Sc5SiSe5 (C2/m)

The starting structure is a calculated one from the Alexandria database (agm006060570).

r2SCAN: meta-GGA DFT (VASP), gave the structure
PBEsol: plane-wave DFT (VASP), relaxed for itself
MACE-MPA-0: machine-learned potential, relaxed for itself

Computing times, on virtual CPUs of a shared AMD EPYC server
Method | k-points | One run
r2SCAN (VASP) | 7×7×5 | not given
r2SCAN (GPAW) | 7×7×5 | 58 min on 8 CPUs
PBEsol (VASP) | 7×7×5 | not given
OFR2 (VASP) | 7×7×5 | not given
MACE-MPA-0 | n/a | under 1 s on 1 CPU
One run is the wall time to compute the 11-atom cell from scratch, at fixed geometry with those k-points, plus any analysis of its bands, orbitals and charges, which differs between methods.

The density of states is a broadened average over interpolated bands, and can be 20% or more from the value at the Fermi level itself.

{"space_group": "C2/m (No. 12)", "abc_angstrom": [12.219, 5.451, 7.694], "angles": [90, 108.43, 90], "sites": [["Si", "2b", 0, 0.5, 0], ["Sc", "2a", 0, 0, 0], ["Sc", "4i", 0.6609, 0, 0.329], ["Sc", "4i", 0.3412, 0, 0.1698], ["Se", "2d", 0, 0.5, 0.5], ["Se", "4i", 0.1705, 0, 0.334], ["Se", "4i", 0.8303, 0, 0.1638]]}

At 0 K, MACE-MPA-0 finds no imaginary vibration in a supercell of 44 atoms.

Formation energy (eV/atom): r2SCAN gives −1.763, PBEsol gives −1.576, MACE-MPA-0 gives −1.534
Volume per atom (Å³): r2SCAN gives 22.10, PBEsol gives 21.20, MACE-MPA-0 gives 22.10
Bulk modulus (GPa): MACE-MPA-0 gives 61
Density of states within 0.4 eV of E_F (states/eV per atom): r2SCAN gives 0.24, PBEsol gives 0.23

It has no band gap in r2SCAN, and the states at the Fermi level are mainly Sc d.